Relaxed structures: HfTaO4

Hydrostatic pressure was applied to HfTaO4. The atoms and the lattice relaxed at each pressure.

HfTaO4 (P4/nmm), at 5 GPa, relaxed in r2SCAN (VASP):
{"group": "P4/nmm", "origin": 2, "cell": {"a": 3.533, "c": 9.885}, "sites": [["Hf", "2c", 0.25, 0.25, 0.6262], ["O", "2a", 0.25, 0.75, 0], ["O", "2b", 0.25, 0.75, 0.5], ["O", "4f", 0.25, 0.75, 0.2465], ["Ta", "2c", 0.25, 0.25, 0.1232]]}

HfTaO4 (P4/nmm), at 5 GPa, relaxed in PBEsol (VASP):
{"group": "P4/nmm", "origin": 2, "cell": {"a": 3.521, "c": 9.845}, "sites": [["Hf", "2c", 0.25, 0.25, 0.6262], ["O", "2a", 0.25, 0.75, 0], ["O", "2b", 0.25, 0.75, 0.5], ["O", "4f", 0.25, 0.75, 0.246], ["Ta", "2c", 0.25, 0.25, 0.1232]]}

HfTaO4 (P4/nmm), at 10 GPa, relaxed in r2SCAN (VASP):
{"group": "P4/nmm", "origin": 2, "cell": {"a": 3.515, "c": 9.832}, "sites": [["Hf", "2c", 0.25, 0.25, 0.6262], ["O", "2a", 0.25, 0.75, 0], ["O", "2b", 0.25, 0.75, 0.5], ["O", "4f", 0.25, 0.75, 0.2465], ["Ta", "2c", 0.25, 0.25, 0.1233]]}

HfTaO4 (P4/nmm), at 10 GPa, relaxed in PBEsol (VASP):
{"group": "P4/nmm", "origin": 2, "cell": {"a": 3.504, "c": 9.789}, "sites": [["Hf", "2c", 0.25, 0.25, 0.6262], ["O", "2a", 0.25, 0.75, 0], ["O", "2b", 0.25, 0.75, 0.5], ["O", "4f", 0.25, 0.75, 0.2459], ["Ta", "2c", 0.25, 0.25, 0.1233]]}

HfTaO4 (P4/nmm), at 15 GPa, relaxed in r2SCAN (VASP):
{"group": "P4/nmm", "origin": 2, "cell": {"a": 3.498, "c": 9.782}, "sites": [["Hf", "2c", 0.25, 0.25, 0.6262], ["O", "2a", 0.25, 0.75, 0], ["O", "2b", 0.25, 0.75, 0.5], ["O", "4f", 0.25, 0.75, 0.2465], ["Ta", "2c", 0.25, 0.25, 0.1233]]}

HfTaO4 (P4/nmm), at 15 GPa, relaxed in PBEsol (VASP):
{"group": "P4/nmm", "origin": 2, "cell": {"a": 3.488, "c": 9.738}, "sites": [["Hf", "2c", 0.25, 0.25, 0.6262], ["O", "2a", 0.25, 0.75, 0], ["O", "2b", 0.25, 0.75, 0.5], ["O", "4f", 0.25, 0.75, 0.2459], ["Ta", "2c", 0.25, 0.25, 0.1233]]}
